Relaxed structures: CoGe

Films of CoGe with (100) faces were cut to different thicknesses. Each has the bulk's composition, and bare surfaces. The in-plane lattice was held at the bulk's, and all atoms relaxed.

CoGe (C2/m), relaxed in LDA:
{"group": "C2/m", "cell": {"a": 11.437, "b": 3.672, "c": 4.821, "beta": 99.49}, "sites": [["Co", "2a", 0, 0, 0], ["Co", "2c", 0, 0, 0.5], ["Co", "4i", 0.1971, 0, 0.3261], ["Ge", "4i", 0.0701, 0.5, 0.2815], ["Ge", "4i", 0.1831, 0, 0.818]]}

The (100) surface of CoGe (C2/m), 5.6 Å film, relaxed in LDA:
8
Lattice="4.8207 0 0 0 3.6718 0 0 0 17.4462" pbc="T T F"
Co 2.672 1.836 6.574
Ge 0.262 1.836 6.663
Ge 2.672 0 7.881
Co 1.467 1.836 8.723
Co 3.877 1.836 8.723
Ge 0.262 0 9.565
Ge 2.672 1.836 10.783
Co 0.262 1.836 10.872

The (100) surface of CoGe (C2/m), 11.3 Å film, relaxed in LDA:
16
Lattice="4.8207 0 0 0 3.6718 0 0 0 23.0893" pbc="T T F"
Ge 0.243 1.836 6.646
Co 2.69 1.836 6.563
Ge 2.668 0 7.865
Co 1.431 1.836 8.676
Co 3.843 1.836 8.747
Ge 0.276 0 9.505
Ge 2.637 1.836 10.786
Co 0.26 1.836 10.934
Co 1.73 0 12.155
Ge 4.174 0 12.303
Ge 1.715 1.836 13.585
Co 2.968 0 14.342
Co 0.56 0 14.414
Ge 4.143 1.836 15.224
Ge 1.748 0 16.443
Co 4.121 0 16.526

The (100) surface of CoGe (C2/m), 16.9 Å film, relaxed in LDA:
24
Lattice="4.8207 0 0 0 3.6718 0 0 0 28.7325" pbc="T T F"
Ge 0.243 1.836 6.646
Co 2.689 1.836 6.565
Ge 2.67 0 7.867
Co 1.431 1.836 8.679
Co 3.845 1.836 8.748
Ge 0.275 0 9.506
Ge 2.635 1.836 10.783
Co 0.258 1.836 10.94
Co 1.732 0 12.147
Ge 4.154 0 12.297
Ge 1.706 1.836 13.574
Co 0.523 0 14.366
Co 2.934 0 14.366
Ge 4.162 1.836 15.158
Ge 1.713 0 16.436
Co 4.136 0 16.585
Co 0.789 1.836 17.792
Ge 3.233 1.836 17.949
Ge 0.772 0 19.227
Co 2.022 1.836 19.985
Co 4.437 1.836 20.054
Ge 3.198 0 20.865
Ge 0.804 1.836 22.086
Co 3.179 1.836 22.167
